Orthorhombic Al4N2AsSb from first principles

This crystal was derived from In4N2AsSb (Pmm2; itself made from In2PAs by substitution) by replacing In by Al.

The geometry is from r2SCAN (our DFT code, 500 eV cutoff) under symmetry constraints. Values from the hybrid HSE06 (our DFT code), PBEsol (our DFT code) and the machine-learned potential PET-OMAD-S follow a separate relaxation.

Computing times, on virtual CPUs of a shared AMD EPYC server
Method | k-points | One run
r2SCAN (our DFT code) | 11×5×7 | 59 s on 1 CPU
r2SCAN (VASP) | 11×5×7 | not given
PBEsol (our DFT code) | 11×5×7 | 38 s on 1 CPU
HSE06 (our DFT code) | 9×4×6 | 1.8 min on 2 CPUs
PET-OMAD-S | n/a | under 1 s on 1 CPU
One run is the wall time to compute the 8-atom cell from scratch, at fixed geometry with those k-points, plus any analysis of its bands, orbitals and charges, which differs between methods.

HSE06 tends to make a metal's bands too wide and its moments too large, so a GGA is often nearer to measurement. The density of states is a broadened average over interpolated bands, and can be 20% or more from the value at the Fermi level itself.

Formation energy (eV/atom): r2SCAN gives −0.543, HSE06 gives −0.479, PBEsol gives −0.461, PET-OMAD-S gives −0.481
Volume per atom (Å³): r2SCAN gives 16.46, HSE06 gives 16.42, PBEsol gives 16.44, PET-OMAD-S gives 16.58
Bulk modulus (GPa): PBEsol gives 99, PET-OMAD-S gives 85
Density of states at E_F (states/eV per atom): r2SCAN gives 0.19, HSE06 gives 0.14, PBEsol gives 0.22
Highest phonon at Γ (cm⁻¹): r2SCAN gives 632, HSE06 gives 655, PBEsol gives 656, PET-OMAD-S gives 671

It has no band gap in r2SCAN. It has none in HSE06 either.

At 0 K, r2SCAN finds no imaginary vibration at the zone centre, though PET-OMAD-S finds it unstable, with imaginary vibration in a supercell of 64 atoms (down to 64i cm⁻¹).

The crystal is orthorhombic (Pmm2). Its primitive cell in extended XYZ format, in Å:
8
Lattice="3.3393 0 0 0 7.3253 0 0 0 5.3825" pbc="T T T"
N 0 5.337 2.653
N 0 1.988 2.653
As 1.67 3.663 5.299
Al 0 0 2.116
Al 1.67 5.386 3.608
Al 0 3.663 1.64
Al 1.67 1.939 3.608
Sb 1.67 0 5.338